Computed properties of Pb2Sn8Se5Te5 (Cm)

The starting structure is that of PbSn4Te5 (I4/mmm), with half of the Te replaced by Se in one ordered arrangement.

The geometry is from r2SCAN (VASP, 450 eV cutoff) under symmetry constraints. Single-point runs followed with the hybrid HSE06 (VASP). Values from PBEsol (VASP) follow a separate relaxation.

Computing times, on virtual CPUs of a shared Intel Xeon server
Method | k-points | One run
r2SCAN (VASP) | 5×3×5 | 5.4 min on 16 CPUs
PBEsol (VASP) | 5×3×5 | 5.5 min on 8 CPUs
SCAN (VASP) | 5×3×5 | 16 min on 2 CPUs
HSE06 (VASP) | 3×1×3 | 6 min on 16 CPUs
One run is the wall time to compute the 20-atom cell from scratch, at fixed geometry with those k-points, plus any analysis of its bands, orbitals and charges, which differs between methods.

Spin-orbit coupling is left out of the properties listed below, though the crystal holds Pb and Te.

Property | Method and value
Band gap (eV) | r2SCAN gives 0.22, HSE06 gives 0.34, PBEsol gives 0.00
Formation energy (eV/atom) | r2SCAN gives −0.385, PBEsol gives −0.377
Volume per atom (Å³) | r2SCAN gives 31.02, PBEsol gives 29.16

The r2SCAN gap is so narrow that the bands may be crossed or inverted.

At 0 K, the machine-learned potential PET-MAD-S 1.6 finds no imaginary vibration in a supercell of 40 atoms.

data_Pb2Sn8Se5Te5
_symmetry_space_group_name_H-M 'Cm'
_symmetry_Int_Tables_number 8
_cell_length_a 32.016
_cell_length_b 4.394
_cell_length_c 8.968
_cell_angle_alpha 90
_cell_angle_beta 100.36
_cell_angle_gamma 90
loop_
_atom_site_label
_atom_site_fract_x
_atom_site_fract_y
_atom_site_fract_z
Se1 0.4973 0 0.251
Se2 0.8997 0 0.4631
Se3 0.097 0 0.5651
Se4 0.493 0 0.748
Se5 0.2941 0 0.6725
Sn1 0.4057 0 0.1974
Sn2 0.8072 0 0.4032
Sn3 0.2021 0 0.1012
Sn4 0.6017 0 0.2977
Sn5 0.4047 0 0.6744
Sn6 0.7992 0 0.8786
Sn7 0.2048 0 0.601
Sn8 0.5995 0 0.7715
Te1 0.0995 0 0.0627
Te2 0.3004 0 0.1692
Te3 0.6997 0 0.3624
Te4 0.8964 0 0.9579
Te5 0.6955 0 0.8605
Pb1 0.9997 0 0.981
Pb2 0.0028 0 0.4813